Computed properties of MgInFeCl6 (P312)

This crystal was modelled from MgInVF6 (P312) by replacing F by Cl, then replacing V by Fe.

Structure relaxed by r2SCAN in the program VASP. Relaxed separately: PBEsol (VASP) and the machine-learned potential MACE-MPA-0.

Computing times, on virtual CPUs of a shared Intel Xeon server
Method | k-points | One run
r2SCAN (VASP) | 6×6×5 | not given
r2SCAN (GPAW) | 6×6×5 | 4.8 min on 8 CPUs
PBEsol (VASP) | 6×6×5 | not given
MS-B86bl (VASP) | 6×6×5 | not given
MACE-MPA-0 | n/a | under 1 s on 1 CPU
One run is the wall time to compute the 9-atom cell from scratch, at fixed geometry with those k-points, plus any analysis of its bands, orbitals and charges, which differs between methods.

A machine-learned potential finds that this structure, once disturbed, distorts and gains at least 9 meV per atom. r2SCAN often misses the gap of magnetic compounds like this one. The density of states is a broadened average over interpolated bands, and can be 20% or more from the value at the Fermi level itself. The spins were started parallel, and another order may lie lower.

The crystal is trigonal (P312). Its primitive cell in extended XYZ format, in Å:
9
Lattice="3.184 0 5.5149 -6.3681 0 0 0 -6.116 0" pbc="T T T"
Cl 0.87 -4.727 1.877
Cl 1.123 -4.727 5.33
Cl -1.993 -4.727 3.823
Cl -1.123 -1.389 5.33
Cl 1.993 -1.389 3.823
Cl -0.87 -1.389 1.877
Mg 0 0 0
Fe 0 0 3.677
In -3.184 -3.058 1.838

Formation energy (eV/atom): r2SCAN gives −1.394, PBEsol gives −1.160, MACE-MPA-0 gives −1.243
Spin moment per atom (μB): r2SCAN gives 0.45, PBEsol gives 0.43
Volume per atom (Å³): r2SCAN gives 23.87, PBEsol gives 23.11, MACE-MPA-0 gives 25.96
Bulk modulus (GPa): MACE-MPA-0 gives 8
Density of states at E_F (states/eV per atom): r2SCAN gives 0.64, PBEsol gives 0.74

It has no band gap in r2SCAN, and the states at the Fermi level are mainly Fe d. The hybrid HSE06 in the program VASP has no result, as it failed a test of convergence. PBEsol+DMFT in the program w2dynamics has no result, as it moved more charge than its fixed density allows.

At 0 K, MACE-MPA-0 finds it unstable, with imaginary vibration in a supercell of 72 atoms (down to 72i cm⁻¹).